Relaxed structures: CsNaCd2Sb2

In CsNaCd2Sb2, one Sb atom in 8 was replaced by Ge, As or Bi. All runs used one cell of 24 atoms, in which the atoms and the lattice relaxed.

CsNaCd2Sb2 (P-3m1), relaxed in r2SCAN+SOC:
{"group": "P-3m1", "cell": {"a": 4.875, "c": 9.576}, "sites": [["Cd", "2d", "1/3", "2/3", 0.3508], ["Cs", "1a", 0, 0, 0], ["Na", "1b", 0, 0, 0.5], ["Sb", "2d", "1/3", "2/3", 0.7089]]}

CsNaCd2Sb2 (P-3m1), relaxed in HSE06:
{"group": "P-3m1", "cell": {"a": 4.879, "c": 9.623}, "sites": [["Cd", "2d", "1/3", "2/3", 0.3499], ["Cs", "1a", 0, 0, 0], ["Na", "1b", 0, 0, 0.5], ["Sb", "2d", "1/3", "2/3", 0.7087]]}

CsNaCd2Sb2 (P-3m1), relaxed in HSEsol:
{"group": "P-3m1", "cell": {"a": 4.825, "c": 9.374}, "sites": [["Cd", "2d", "1/3", "2/3", 0.6477], ["Cs", "1a", 0, 0, 0], ["Na", "1b", 0, 0, 0.5], ["Sb", "2d", "1/3", "2/3", 0.2901]]}

Ge substituting for Sb in CsNaCd2Sb2 (P-3m1), 1 in 8, relaxed in r2SCAN:
{"group": "P3m1", "cell": {"a": 9.708, "c": 9.543}, "sites": [["Cd", "1a", 0, 0, 0.3661], ["Cd", "1b", "1/3", "2/3", 0.6387], ["Cd", "3d", 0.3175, 0.1588, 0.6737], ["Cd", "3d", 0.5033, 0.0067, 0.3538], ["Cs", "1c", "2/3", "1/3", 0.9996], ["Cs", "3d", 0.1682, 0.3363, 0.999], ["Ge", "1a", 0, 0, 0.6724], ["Na", "1c", "2/3", "1/3", 0.5096], ["Na", "3d", 0.165, 0.33, 0.4956], ["Sb", "1b", "1/3", "2/3", 0.299], ["Sb", "3d", 0.3315, 0.1657, 0.281], ["Sb", "3d", 0.5007, 0.0014, 0.7017]]}

Ge substituting for Sb in CsNaCd2Sb2 (P-3m1), 1 in 8, relaxed in PBEsol:
{"group": "P3m1", "cell": {"a": 9.661, "c": 9.224}, "sites": [["Cd", "1a", 0, 0, 0.3598], ["Cd", "1c", "2/3", "1/3", 0.6309], ["Cd", "3d", 0.1688, 0.3375, 0.643], ["Cd", "3d", 0.5074, 0.0148, 0.3383], ["Cs", "1b", "1/3", "2/3", 0.9998], ["Cs", "3d", 0.3343, 0.1672, 0.0028], ["Ge", "1c", "2/3", "1/3", 0.313], ["Na", "1b", "1/3", "2/3", 0.4914], ["Na", "3d", 0.3343, 0.1671, 0.5033], ["Sb", "1a", 0, 0, 0.7097], ["Sb", "3d", 0.1673, 0.3346, 0.2935], ["Sb", "3d", 0.5009, 0.0018, 0.7175]]}

Ge substituting for Sb in CsNaCd2Sb2 (P-3m1), 1 in 8, relaxed in r2SCAN+SOC:
{"group": "P3m1", "cell": {"a": 9.709, "c": 9.526}, "sites": [["Cd", "1a", 0, 0, 0.361], ["Cd", "1c", "2/3", "1/3", 0.6348], ["Cd", "3d", 0.1696, 0.3393, 0.6451], ["Cd", "3d", 0.5078, 0.0156, 0.3279], ["Cs", "1b", "1/3", "2/3", 0.0003], ["Cs", "3d", 0.3309, 0.1655, 0.0013], ["Ge", "1c", "2/3", "1/3", 0.3289], ["Na", "1b", "1/3", "2/3", 0.4902], ["Na", "3d", 0.3365, 0.1682, 0.5042], ["Sb", "1a", 0, 0, 0.7025], ["Sb", "3d", 0.1673, 0.3346, 0.2975], ["Sb", "3d", 0.5007, 0.0015, 0.7182]]}

Ge substituting for Sb in CsNaCd2Sb2 (P-3m1), 1 in 8, relaxed in HSE06:
{"group": "P3m1", "cell": {"a": 9.733, "c": 9.549}, "sites": [["Cd", "1a", 0, 0, 0.6376], ["Cd", "1b", "1/3", "2/3", 0.3591], ["Cd", "3d", 0.3189, 0.1594, 0.3319], ["Cd", "3d", 0.5026, 0.0051, 0.6458], ["Cs", "1c", "2/3", "1/3", 0.9999], ["Cs", "3d", 0.168, 0.3359, 0.0004], ["Ge", "1a", 0, 0, 0.3262], ["Na", "1c", "2/3", "1/3", 0.4898], ["Na", "3d", 0.1654, 0.3309, 0.5038], ["Sb", "1b", "1/3", "2/3", 0.7029], ["Sb", "3d", 0.3319, 0.166, 0.7162], ["Sb", "3d", 0.5005, 0.0011, 0.2969]]}

Ge substituting for Sb in CsNaCd2Sb2 (P-3m1), 1 in 8, relaxed in HSEsol:
{"group": "P3m1", "cell": {"a": 9.62, "c": 9.314}, "sites": [["Cd", "1a", 0, 0, 0.6366], ["Cd", "1b", "1/3", "2/3", 0.3593], ["Cd", "3d", 0.3187, 0.1593, 0.3333], ["Cd", "3d", 0.5023, 0.0047, 0.6447], ["Cs", "1c", "2/3", "1/3", 0], ["Cs", "3d", 0.1674, 0.3348, 0.0014], ["Ge", "1a", 0, 0, 0.3209], ["Na", "1c", "2/3", "1/3", 0.4907], ["Na", "3d", 0.1654, 0.3308, 0.5034], ["Sb", "1b", "1/3", "2/3", 0.7054], ["Sb", "3d", 0.3319, 0.1659, 0.717], ["Sb", "3d", 0.5006, 0.0012, 0.2959]]}

As substituting for Sb in CsNaCd2Sb2 (P-3m1), 1 in 8, relaxed in r2SCAN (doubtful):
{"group": "P3m1", "cell": {"a": 9.668, "c": 9.604}, "sites": [["As", "1c", "2/3", "1/3", 0.3088], ["Cd", "1a", 0, 0, 0.2942], ["Cd", "1c", "2/3", "1/3", 0.6082], ["Cd", "3d", 0.1663, 0.3325, 0.6745], ["Cd", "3d", 0.505, 0.01, 0.3573], ["Cs", "1b", "1/3", "2/3", 0.9975], ["Cs", "3d", 0.3572, 0.1786, 0.006], ["Na", "1b", "1/3", "2/3", 0.5015], ["Na", "3d", 0.3017, 0.1508, 0.4965], ["Sb", "1a", 0, 0, 0.7368], ["Sb", "3d", 0.1683, 0.3366, 0.2832], ["Sb", "3d", 0.5026, 0.0052, 0.7002]]}

As substituting for Sb in CsNaCd2Sb2 (P-3m1), 1 in 8, relaxed in PBEsol:
{"group": "P3m1", "cell": {"a": 9.612, "c": 9.301}, "sites": [["As", "1c", "2/3", "1/3", 0.2999], ["Cd", "1a", 0, 0, 0.3002], ["Cd", "1c", "2/3", "1/3", 0.611], ["Cd", "3d", 0.1658, 0.3316, 0.6613], ["Cd", "3d", 0.5061, 0.0121, 0.3608], ["Cs", "1b", "1/3", "2/3", 0.9963], ["Cs", "3d", 0.353, 0.1765, 0.0055], ["Na", "1b", "1/3", "2/3", 0.5015], ["Na", "3d", 0.3075, 0.1538, 0.4981], ["Sb", "1a", 0, 0, 0.7376], ["Sb", "3d", 0.1686, 0.3373, 0.2855], ["Sb", "3d", 0.5025, 0.005, 0.7067]]}

As substituting for Sb in CsNaCd2Sb2 (P-3m1), 1 in 8, relaxed in r2SCAN+SOC:
{"group": "P3m1", "cell": {"a": 9.657, "c": 9.623}, "sites": [["As", "1b", "1/3", "2/3", 0.3087], ["Cd", "1b", "1/3", "2/3", 0.6073], ["Cd", "1c", "2/3", "1/3", 0.294], ["Cd", "3d", 0.1716, 0.3433, 0.3569], ["Cd", "3d", 0.3338, 0.1669, 0.6756], ["Cs", "1a", 0, 0, 0.9973], ["Cs", "3d", 0.0239, 0.5119, 0.0062], ["Na", "1a", 0, 0, 0.5016], ["Na", "3d", 0.5162, 0.0323, 0.4963], ["Sb", "1c", "2/3", "1/3", 0.7366], ["Sb", "3d", 0.1694, 0.3389, 0.7004], ["Sb", "3d", 0.3299, 0.165, 0.2827]]}

As substituting for Sb in CsNaCd2Sb2 (P-3m1), 1 in 8, relaxed in HSE06:
{"group": "P3m1", "cell": {"a": 9.676, "c": 9.652}, "sites": [["As", "1a", 0, 0, 0.3089], ["Cd", "1a", 0, 0, 0.6081], ["Cd", "1b", "1/3", "2/3", 0.2966], ["Cd", "3d", 0.0002, 0.5001, 0.6736], ["Cd", "3d", 0.3231, 0.1615, 0.3569], ["Cs", "1c", "2/3", "1/3", 0.9991], ["Cs", "3d", 0.1564, 0.3128, 0.0049], ["Na", "1c", "2/3", "1/3", 0.5024], ["Na", "3d", 0.1825, 0.3649, 0.4967], ["Sb", "1b", "1/3", "2/3", 0.7343], ["Sb", "3d", 0.3278, 0.1639, 0.7009], ["Sb", "3d", 0.5017, 0.0034, 0.2839]]}

As substituting for Sb in CsNaCd2Sb2 (P-3m1), 1 in 8, relaxed in HSEsol:
{"group": "P3m1", "cell": {"a": 9.567, "c": 9.406}, "sites": [["As", "1b", "1/3", "2/3", 0.3053], ["Cd", "1b", "1/3", "2/3", 0.6095], ["Cd", "1c", "2/3", "1/3", 0.2944], ["Cd", "3d", 0.172, 0.3441, 0.3583], ["Cd", "3d", 0.3345, 0.1673, 0.6713], ["Cs", "1a", 0, 0, 0.9981], ["Cs", "3d", 0.0227, 0.5114, 0.0054], ["Na", "1a", 0, 0, 0.5015], ["Na", "3d", 0.5151, 0.0302, 0.4969], ["Sb", "1c", "2/3", "1/3", 0.7379], ["Sb", "3d", 0.1692, 0.3385, 0.7021], ["Sb", "3d", 0.3298, 0.1649, 0.2838]]}

Bi substituting for Sb in CsNaCd2Sb2 (P-3m1), 1 in 8, relaxed in r2SCAN:
{"group": "P3m1", "cell": {"a": 9.784, "c": 9.587}, "sites": [["Bi", "1a", 0, 0, 0.2638], ["Cd", "1a", 0, 0, 0.6882], ["Cd", "1b", "1/3", "2/3", 0.3717], ["Cd", "3d", 0.0006, 0.5003, 0.6396], ["Cd", "3d", 0.3339, 0.167, 0.3437], ["Cs", "1c", "2/3", "1/3", 0.0018], ["Cs", "3d", 0.1738, 0.3476, 0.9982], ["Na", "1c", "2/3", "1/3", 0.4964], ["Na", "3d", 0.1578, 0.3157, 0.5023], ["Sb", "1b", "1/3", "2/3", 0.7025], ["Sb", "3d", 0.0017, 0.5008, 0.2973], ["Sb", "3d", 0.3354, 0.1677, 0.7108]]}

Bi substituting for Sb in CsNaCd2Sb2 (P-3m1), 1 in 8, relaxed in PBEsol:
{"group": "P3m1", "cell": {"a": 9.721, "c": 9.285}, "sites": [["Bi", "1c", "2/3", "1/3", 0.2747], ["Cd", "1a", 0, 0, 0.3599], ["Cd", "1c", "2/3", "1/3", 0.6543], ["Cd", "3d", 0.0024, 0.5012, 0.3579], ["Cd", "3d", 0.1664, 0.3327, 0.6412], ["Cs", "1b", "1/3", "2/3", 0.0019], ["Cs", "3d", 0.3272, 0.1636, 0.9981], ["Na", "1b", "1/3", "2/3", 0.5017], ["Na", "3d", 0.3369, 0.1685, 0.4994], ["Sb", "1a", 0, 0, 0.7103], ["Sb", "3d", 0.0009, 0.5004, 0.7125], ["Sb", "3d", 0.1665, 0.3331, 0.2899]]}

Bi substituting for Sb in CsNaCd2Sb2 (P-3m1), 1 in 8, relaxed in r2SCAN+SOC:
{"group": "P3m1", "cell": {"a": 9.785, "c": 9.581}, "sites": [["Bi", "1a", 0, 0, 0.2635], ["Cd", "1a", 0, 0, 0.688], ["Cd", "1b", "1/3", "2/3", 0.3711], ["Cd", "3d", 0.0008, 0.5004, 0.6398], ["Cd", "3d", 0.3343, 0.1671, 0.3444], ["Cs", "1c", "2/3", "1/3", 0.0018], ["Cs", "3d", 0.1736, 0.3471, 0.9982], ["Na", "1c", "2/3", "1/3", 0.4967], ["Na", "3d", 0.158, 0.316, 0.5021], ["Sb", "1b", "1/3", "2/3", 0.703], ["Sb", "3d", 0.0017, 0.5009, 0.2968], ["Sb", "3d", 0.3353, 0.1677, 0.7105]]}

Bi substituting for Sb in CsNaCd2Sb2 (P-3m1), 1 in 8, relaxed in HSE06:
{"group": "P3m1", "cell": {"a": 9.786, "c": 9.636}, "sites": [["Bi", "1a", 0, 0, 0.2659], ["Cd", "1a", 0, 0, 0.6852], ["Cd", "1b", "1/3", "2/3", 0.372], ["Cd", "3d", 0.0006, 0.5003, 0.6405], ["Cd", "3d", 0.3347, 0.1673, 0.3433], ["Cs", "1c", "2/3", "1/3", 0.001], ["Cs", "3d", 0.1731, 0.3461, 0.9982], ["Na", "1c", "2/3", "1/3", 0.4965], ["Na", "3d", 0.1579, 0.3158, 0.5022], ["Sb", "1b", "1/3", "2/3", 0.7027], ["Sb", "3d", 0.002, 0.501, 0.2971], ["Sb", "3d", 0.3355, 0.1677, 0.7108]]}

Bi substituting for Sb in CsNaCd2Sb2 (P-3m1), 1 in 8, relaxed in HSEsol:
{"group": "P3m1", "cell": {"a": 9.677, "c": 9.391}, "sites": [["Bi", "1b", "1/3", "2/3", 0.2635], ["Cd", "1b", "1/3", "2/3", 0.6852], ["Cd", "1c", "2/3", "1/3", 0.3695], ["Cd", "3d", 0.1665, 0.333, 0.347], ["Cd", "3d", 0.3345, 0.1672, 0.6391], ["Cs", "1a", 0, 0, 0.0016], ["Cs", "3d", 0.5065, 0.013, 0.9987], ["Na", "1a", 0, 0, 0.4967], ["Na", "3d", 0.0155, 0.5077, 0.5015], ["Sb", "1c", "2/3", "1/3", 0.7053], ["Sb", "3d", 0.1656, 0.3312, 0.7109], ["Sb", "3d", 0.3347, 0.1674, 0.2955]]}
